Gd2MnIn2Ga6 (P4/mmm)

The starting structure is that of Lu2FeGa8 (P4/mmm), with Lu replaced by Gd, the Ga on one of its sites replaced by In, and Fe replaced by Mn.

VASP relaxed the atoms and the lattice in PBE+U, with PBE PAW potentials (Mn_pv, Ga_d, In_d, Gd), a 520 eV cutoff, Gaussian smearing of 0.1 eV, U = 6 eV on Gd f and 6×6×3 k-points along the computed cell's own vectors. The spins are collinear and spin–orbit coupling is left out, so no moment has an orbital part. An atom's moment is the part within a sphere round it, so the atoms' moments needn't add up to the cell's. In a test, such moments on V to Ni lay typically 0.2 to 0.4 μB from measured ordered moments. In a test, a search of spin orders like the one below ended with antiparallel spins for three in four known antiferromagnets, and with parallel ones for seven in eight ferromagnets.

Computing times, on virtual CPUs of a shared Intel Xeon server
Method | k-points | Work | Runs | Total CPU time
PBE+U (VASP) | 6×6×3 | 1 cell of 11 atoms, relaxed | 6 | 24 h
A total includes any relaxation, mostly from another method's geometry, and further runs for band edges, spin states, other properties or references, whose cells and meshes can differ.

The PBE+U formation energy is against the pure elements, each relaxed by the same method, and has no fitted corrections. In a test on known compounds, such values lay typically 0.05 eV per atom from measured enthalpies, and over 0.18 in one case of ten. It doesn't show whether the crystal is stable against other compounds.

The crystal is tetragonal, P4/mmm (No. 123), with a = 4.487 Å, c = 11.232 Å. These and the sites are of the conventional cell, and the computed one has 11 atoms.

Element | Site | Position | Spin moment in PBE+U (μB)
Mn | 1a | 0, 0, 0 | −2.51
Ga | 4i | 0, 1/2, 0.1154 | 0.03
Ga | 2e | 0, 1/2, 1/2 | −0.02
In | 2h | 1/2, 1/2, 0.3093 | −0.01
Gd | 2g | 0, 0, 0.3032 | 6.92

Net spin moment of the 11-atom cell: PBE+U gives 11.88 μB
Formation energy: PBE+U gives −0.352 eV/atom
Volume: PBE+U gives 20.56 Å³ per atom

In PBE+U the state given has antiparallel spins that don't cancel, and no gap or one of under 0.1 eV. Its spins started with sizes of 4 μB on Mn and 7 μB on Gd. The crystal was first relaxed from a start with the spin of Gd opposed to those of the 3d metals, and two other patterns of signs were then tried at that geometry. The first state is the one given. The nearest other had antiparallel spins that cancel, and lay within 1 meV per atom of Gd or Mn of it, above or below. So small a difference leaves the true order open. The relaxation kept the symmetry of the atoms and their starting spins. Any distortions of under 0.02 Å were then averaged out.